Relaxed structures: MnFeBr4

In a sheet of MnFeBr4, every Mn atom was replaced by Cr or Cd. Each began in the structure of MnFeBr4, and the atoms and the in-plane lattice relaxed within its symmetry.

A sheet of CrFeBr4, spin-polarized, not the ground state, relaxed in PBEsol:
6
Lattice="6.3347 0 0 0 3.6702 0 0 0 15.9848" pbc="T T F"
Br 2.079 0 6.533
Br 5.296 1.835 6.509
Cr 0 0 7.992
Fe 3.167 1.835 7.992
Br 4.256 0 9.452
Br 1.039 1.835 9.476

A sheet of CdFeBr4, spin-polarized, relaxed in PBEsol:
6
Lattice="6.7376 0 0 0 3.7883 0 0 0 16.0709" pbc="T T F"
Br 5.464 1.894 6.513
Br 2.334 0 6.563
Cd 0 0 8.035
Fe 3.369 1.894 8.035
Br 4.403 0 9.508
Br 1.273 1.894 9.558

A sheet of CdFeBr4, held on the lattice of MnFeBr4, spin-polarized, relaxed in PBEsol:
6
Lattice="6.4766 0 0 0 3.7128 0 0 0 15.9839" pbc="T T F"
Br 5.265 1.856 6.404
Br 2.243 0 6.473
Cd 0 0 7.992
Fe 3.238 1.856 7.992
Br 4.233 0 9.511
Br 1.211 1.856 9.58
